Relaxed structures: HfZrTiN3

In HfZrTiN3, a fraction x of the Ti atoms was replaced by Al. Every composition used one cell of 12 atoms with 2 of these sites, and the atoms and the lattice relaxed.

HfZrAlN3 (C2), relaxed in PBEsol (VASP):
{"group": "C2", "cell": {"a": 5.393, "b": 9.427, "c": 3.051, "beta": 124.44}, "sites": [["Al", "2a", 0, 0.6668, 0], ["Hf", "2a", 0, 0.3332, 0], ["N", "2b", 0, 0.171, 0.5], ["N", "2b", 0, 0.5172, 0.5], ["N", "2b", 0, 0.8114, 0.5], ["Zr", "2a", 0, 0.0002, 0]]}
